Crystal record: Hf3TiC4 (Pm-3m)

Hf3TiC4 was built from TiC (Fm-3m) by replacing 75% of the Ti by Hf in an ordered pattern.

How was it computed?
PBEsol: plane-wave DFT (VASP), gave the structure
PET-OMAD-S: machine-learned potential, relaxed for itself

Computing times, on virtual CPUs of a shared server
Method | k-points | One run
PBEsol (VASP) | 9×9×9 | 57 s on 1 CPU
r2SCAN (VASP) | 9×9×9 | 4.4 min on 1 CPU
PET-OMAD-S | n/a | under 1 s on 1 CPU
One run is the wall time to compute the 8-atom cell from scratch, at fixed geometry with those k-points, plus any analysis of its bands, orbitals and charges, which differs between methods.

The formation energy's elemental references include diamond-cubic C. The thermal expansion is from quasi-harmonic theory to first order, for the perfect crystal. Against 85 measured crystals, PBEsol's mean coefficient was typically 8% off in insulators and 12% in metals, mostly too low, and one time in ten a quarter off or more. The phonons were computed in supercells, with k-meshes of their own and a smearing of 0.3 eV. The learned potential's expansion is only a rough guide: typically 10% off PBEsol's, and at times a third or more. A metal's electrons add a small part, which the learned potential leaves out. The heat capacity is that of harmonic phonons and any free electrons at the static lattice, with the work of expansion. Against 97 measured crystals, PBEsol's heat capacity was typically 1.5% off, and one time in ten 5% or more.

Where are the atoms?
The crystal is cubic (Pm-3m). Its primitive cell in extended XYZ format, in Å:
8
Lattice="0 -4.5415 0 0 0 4.5415 -4.5415 0 0" pbc="T T T"
C -2.271 -2.271 2.271
C 0 -2.271 0
C 0 0 2.271
C -2.271 0 0
Hf 0 0 0
Hf -2.271 0 2.271
Hf 0 -2.271 2.271
Ti -2.271 -2.271 0

What is known of its stability?
At 0 K, PBEsol finds no imaginary vibration at the zone centre. Its PBEsol energy of mixing from TiC and HfC in the Fm-3m structure is +46 meV/atom.

What does the calculation predict?
Formation energy (eV/atom): PBEsol gives −0.959, PET-OMAD-S gives −0.946
Volume per atom (Å³): PBEsol gives 11.71, PET-OMAD-S gives 11.74
Mean linear thermal expansion coefficient at 300 K (10⁻⁶/K): PBEsol gives 5.77, PET-OMAD-S gives 6.60
Heat capacity at constant pressure at 300 K (J/(K·mol of atoms)): PBEsol gives 18.8, PET-OMAD-S gives 19.2

It has no band gap in PBEsol, and the states at the Fermi level are mainly C p and Hf d.